Co6BGe2 (P-62m)

Co6BGe2 was derived from Co6BSi2 (P-62m) by replacing Si by Ge.

Method
Structure relaxed by PBEsol in the program VASP. Relaxed separately: the machine-learned potential SevenNet-0 and r2SCAN (GPAW).

Computing times, on virtual CPUs of a shared Intel Xeon server
Method | k-points | One run
PBEsol (VASP) | 6×6×12 | not given
r2SCAN (GPAW) | 6×6×12 | 4.8 min on 8 CPUs
SevenNet-0 | n/a | under 1 s on 1 CPU
PBEsol+DMFT (w2dynamics) | 16×8×8 | not given
One run is the wall time to compute the 9-atom cell from scratch, at fixed geometry with those k-points, plus any analysis of its bands, orbitals and charges, which differs between methods. DMFT's k-points and times are for primitive cells, which can have fewer atoms, and one run covers its bands and all the iterations of its loop.

The anisotropy is the energy with the spins across an axis, as a mean over such directions, less that with them along it. Here that axis is the crystal's main axis of symmetry. It is the spin-orbit part alone, with no dipolar or shape energy, for a perfectly ordered crystal at 0 K, from the magnetic force theorem on a finer k-mesh than the one listed (in the first method, 12×12×24). In tests on 17 metals, PBEsol gave the measured sign for 16, but came within a factor of two for only 10. Bulk Co6BGe2 was computed with parallel spins. At its relaxed geometry under PBEsol, one antiparallel start ends within 15 meV per magnetic atom, so the true order is left open.

Structure
The crystal is hexagonal (P-62m). Its primitive cell in extended XYZ format, in Å:
9
Lattice="6.3126 0 0 -3.1563 5.4669 0 0 0 2.7043" pbc="T T T"
B 0 0 1.352
Ge 3.156 1.822 0
Ge 0 3.645 0
Co -2.401 4.159 0
Co 4.802 0 0
Co 0.755 1.308 0
Co -1.205 2.087 1.352
Co 2.41 0 1.352
Co 1.951 3.38 1.352

Properties
Property | Method and value
Formation energy (eV/atom) | PBEsol gives −0.197, SevenNet-0 gives −0.235
Spin moment per atom (μB) | PBEsol gives 0.59, r2SCAN gives 0.82
Volume per atom (Å³) | PBEsol gives 10.37, SevenNet-0 gives 10.78
Magnetocrystalline anisotropy (positive for an easy axis), in meV/atom | PBEsol gives 0.041

It has no band gap in PBEsol, and the states at the Fermi level are mainly Co d. Dynamical mean-field theory (PBEsol+DMFT in w2dynamics; U = 7.3 eV and J = 0.88 eV on Co d) describes the paramagnet at 600 K. Such results depend on U and J. The paramagnet is a Fermi liquid. It has a mass enhancement of 1.8 and no large unscreened d moment.

Stability
At 0 K, SevenNet-0 finds no imaginary vibration in a supercell of 18 atoms.